La2CoZrO6 (Fm-3m)

This crystal was derived from La2CoTiO6 (Fm-3m) by replacing Ti by Zr.

How was it computed?
Our DFT code relaxed the cell in PBE, with our DFT code's soft PAW datasets, plane waves to 420 eV, Gaussian smearing of 0.1 eV. A copy was also relaxed with the machine-learned potential MACE-MPA-0.

Computing times, on virtual CPUs of a shared Intel Xeon (Granite Rapids) server
Method | k-points | One run
PBE (our DFT code) | 7×7×7 | 63 s on 1 CPU
MACE-MPA-0 | n/a | under 1 s on 1 CPU
One run is the wall time to compute the 10-atom cell from scratch, at fixed geometry with those k-points, plus any analysis of its bands, orbitals and charges, which differs between methods.

A machine-learned potential finds that this structure, once disturbed, distorts and gains at least 191 meV per atom. The density of states is a broadened average over interpolated bands, and can be 20% or more from the value at the Fermi level itself. PBE often misses the gap of magnetic compounds like this one. Bulk La2CoZrO6 was computed with parallel spins. At its relaxed geometry under PBE, the lower of two antiparallel starts ends about 130 meV per magnetic atom lower, so the moment, gap and stability given are not the ground state's. A review of the runs doubts the spin moment per atom, density of states, formation energy and volume per atom from PBE (our DFT code), as the run may have ended in a false, metastable or unconverged electronic or spin state.

Where are the atoms?
The crystal is cubic (Fm-3m). Its primitive cell in extended XYZ format, in Å:
10
Lattice="0 4.0439 4.0439 4.0439 0 4.0439 4.0439 4.0439 0" pbc="T T T"
O 4.044 2.048 4.044
O 6.04 4.044 4.044
O 4.044 6.04 4.044
O 2.048 4.044 4.044
O 4.044 4.044 6.04
O 4.044 4.044 2.048
Zr 0 0 0
Co 4.044 4.044 4.044
La 6.066 6.066 6.066
La 2.022 2.022 2.022

What is known of its stability?
At 0 K, MACE-MPA-0 finds it unstable, with imaginary vibration at the zone centre (down to 250i cm⁻¹).

What does the calculation predict?
Property | PBE | MACE-MPA-0
Formation energy (eV/atom) | −2.679 | n/a
Spin moment per atom (μB) | 0.29 | n/a
Volume per atom (Å³) | 13.23 | 13.28
Density of states at E_F (states/eV per atom) | 0.57 | n/a

It has no band gap in PBE, and the states at the Fermi level are mainly Co d. In VASP, PBE converged to another spin state.